Relaxed structures: FeGa3

In FeGa3, one Fe atom in 8 was replaced by Li, Pt or Bi. All runs used one cell of 32 atoms, in which the atoms and the lattice relaxed.

Li substituting for Fe in FeGa3 (P42/mnm), 1 in 8, spin-polarized, relaxed in r2SCAN (doubtful):
{"group": "Imm2", "cell": {"a": 8.789, "b": 12.87, "c": 8.85}, "sites": [["Fe", "2a", 0, 0, 0.8506], ["Fe", "2b", 0, 0.5, 0.1597], ["Fe", "2b", 0, 0.5, 0.847], ["Fe", "8e", 0.1563, 0.2495, 0.5034], ["Ga", "4c", 0.2423, 0.5, 0.7403], ["Ga", "4c", 0.2481, 0, 0.7472], ["Ga", "4d", 0, 0.1164, 0.3661], ["Ga", "4d", 0, 0.1324, 0.6611], ["Ga", "4d", 0, 0.3652, 0.6609], ["Ga", "4d", 0, 0.3686, 0.3495], ["Ga", "8e", 0.156, 0.3824, 0.0001], ["Ga", "8e", 0.1572, 0.1224, 0.9875], ["Ga", "8e", 0.2346, 0.2416, 0.2464], ["Li", "2a", 0, 0, 0.1429]]}

Li substituting for Fe in FeGa3 (P42/mnm), 1 in 8, spin-polarized, relaxed in PBEsol (doubtful):
{"group": "Imm2", "cell": {"a": 8.765, "b": 12.79, "c": 8.82}, "sites": [["Fe", "2a", 0, 0, 0.8515], ["Fe", "2b", 0, 0.5, 0.1578], ["Fe", "2b", 0, 0.5, 0.8485], ["Fe", "8e", 0.1542, 0.2498, 0.5034], ["Ga", "4c", 0.2434, 0.5, 0.7419], ["Ga", "4c", 0.2488, 0, 0.7473], ["Ga", "4d", 0, 0.1165, 0.3641], ["Ga", "4d", 0, 0.1314, 0.6613], ["Ga", "4d", 0, 0.366, 0.6619], ["Ga", "4d", 0, 0.3693, 0.3479], ["Ga", "8e", 0.1563, 0.3817, 0.0009], ["Ga", "8e", 0.1573, 0.1231, 0.9871], ["Ga", "8e", 0.2349, 0.2422, 0.2464], ["Li", "2a", 0, 0, 0.1418]]}

Pt substituting for Fe in FeGa3 (P42/mnm), 1 in 8, spin-polarized, relaxed in r2SCAN (doubtful):
{"group": "Imm2", "cell": {"a": 8.863, "b": 13.077, "c": 8.785}, "sites": [["Fe", "2a", 0, 0, 0.8422], ["Fe", "2b", 0, 0.5, 0.1591], ["Fe", "2b", 0, 0.5, 0.846], ["Fe", "8e", 0.1581, 0.251, 0.5023], ["Ga", "4c", 0.2341, 0.5, 0.7409], ["Ga", "4c", 0.2489, 0.5, 0.2508], ["Ga", "4d", 0, 0.1326, 0.6572], ["Ga", "4d", 0, 0.1381, 0.3562], ["Ga", "4d", 0, 0.3645, 0.6598], ["Ga", "4d", 0, 0.3694, 0.3483], ["Ga", "8e", 0.1533, 0.1236, 0.9862], ["Ga", "8e", 0.1554, 0.3816, 0.002], ["Ga", "8e", 0.2461, 0.248, 0.2492], ["Pt", "2a", 0, 0, 0.1668]]}

Pt substituting for Fe in FeGa3 (P42/mnm), 1 in 8, spin-polarized, relaxed in PBEsol:
{"group": "Imm2", "cell": {"a": 8.838, "b": 12.976, "c": 8.767}, "sites": [["Fe", "2a", 0, 0, 0.8443], ["Fe", "2b", 0, 0.5, 0.1575], ["Fe", "2b", 0, 0.5, 0.8477], ["Fe", "8e", 0.1561, 0.251, 0.5024], ["Ga", "4c", 0.2354, 0.5, 0.7437], ["Ga", "4c", 0.2499, 0.5, 0.2484], ["Ga", "4d", 0, 0.1323, 0.6586], ["Ga", "4d", 0, 0.1373, 0.3552], ["Ga", "4d", 0, 0.3651, 0.6609], ["Ga", "4d", 0, 0.3706, 0.3478], ["Ga", "8e", 0.1551, 0.3806, 0.0026], ["Ga", "8e", 0.1555, 0.1235, 0.9858], ["Ga", "8e", 0.245, 0.2472, 0.2488], ["Pt", "2a", 0, 0, 0.1628]]}

Bi substituting for Fe in FeGa3 (P42/mnm), 1 in 8, spin-polarized, relaxed in PBEsol (doubtful):
{"group": "Imm2", "cell": {"a": 9.001, "b": 13.218, "c": 8.751}, "sites": [["Bi", "2a", 0, 0, 0.1865], ["Fe", "2a", 0, 0, 0.8642], ["Fe", "2b", 0, 0.5, 0.1654], ["Fe", "2b", 0, 0.5, 0.8559], ["Fe", "8e", 0.157, 0.2495, 0.5152], ["Ga", "4c", 0.1705, 0.5, 0.65], ["Ga", "4c", 0.2483, 0.5, 0.2524], ["Ga", "4d", 0, 0.1251, 0.6561], ["Ga", "4d", 0, 0.1654, 0.3501], ["Ga", "4d", 0, 0.3416, 0.7033], ["Ga", "4d", 0, 0.3851, 0.3795], ["Ga", "8e", 0.1595, 0.3859, 0.9994], ["Ga", "8e", 0.1604, 0.1315, 0.9715], ["Ga", "8e", 0.2307, 0.2499, 0.2502]]}

Bi substituting for Fe in FeGa3 (P42/mnm), 1 in 8, spin-polarized, relaxed in r2SCAN+rVV10:
{"group": "Imm2", "cell": {"a": 8.918, "b": 13.211, "c": 9.002}, "sites": [["Bi", "2a", 0, 0, 0.7543], ["Fe", "2a", 0, 0, 0.1872], ["Fe", "2b", 0, 0.5, 0.1354], ["Fe", "2b", 0, 0.5, 0.8525], ["Fe", "8e", 0.1678, 0.2713, 0.4809], ["Ga", "4c", 0.1869, 0.5, 0.3357], ["Ga", "4c", 0.2407, 0, 0.2906], ["Ga", "4d", 0, 0.14, 0.349], ["Ga", "4d", 0, 0.1737, 0.6246], ["Ga", "4d", 0, 0.3478, 0.29], ["Ga", "4d", 0, 0.3891, 0.6325], ["Ga", "8e", 0.1513, 0.3676, 0.9974], ["Ga", "8e", 0.1515, 0.1086, 0.0363], ["Ga", "8e", 0.2348, 0.2519, 0.7419]]}
